Computed properties of Ga5AsSb4 (I-4)

The starting structure is that of GaSb (F-43m), with 1/5 of the Sb replaced by As in one ordered arrangement.

How was it computed?
PBEsol: plane-wave DFT (VASP), gave the structure
HSE06@PBE: hybrid DFT (GPAW), at the PBEsol geometry
MACE-MPA-0: machine-learned potential, relaxed for itself

Computing times, on virtual CPUs of a shared server
Method | k-points | One run
PBEsol (VASP) | 5×5×5 | not given
HSE06@PBE (GPAW) | 3×3×3 | 2.2 min on 4 CPUs
MACE-MPA-0 | n/a | under 1 s on 1 CPU
One run is the wall time to compute the 10-atom cell from scratch, at fixed geometry with those k-points, plus any analysis of its bands, orbitals and charges, which differs between methods.

Where are the atoms?
The crystal is tetragonal (I-4). Its primitive cell in extended XYZ format, in Å:
10
Lattice="-4.7578 4.7578 3.0105 4.7578 -4.7578 3.0105 4.7578 4.7578 -3.0105" pbc="T T T"
Ga 3.854 2.937 1.409
Ga 2.937 5.662 -1.409
Ga 1.82 -0.904 1.602
Ga 0.904 1.82 4.419
Ga 0 4.758 1.505
As 0 0 3.011
Sb 3.803 -1.94 3.012
Sb 2.818 0.955 -0.001
Sb 1.94 3.803 3.009
Sb 0.955 6.698 0.001

What does the calculation predict?
Property | PBEsol | HSE06@PBE | MACE-MPA-0
Band gap (eV) | 0.06 | 0.76 | n/a
Formation energy (eV/atom) | −0.152 | n/a | −0.186
Volume per atom (Å³) | 27.26 | n/a | 28.54
Bulk modulus (GPa) | 52 | n/a | 49
Shear modulus (GPa) | 32 | n/a | 26
Highest TO phonon at Γ (cm⁻¹) | 242 | n/a | 221

The PBEsol gap is so narrow that the bands may be crossed or inverted.

What is known of its stability?
At 0 K, PBEsol finds no imaginary vibration at the zone centre.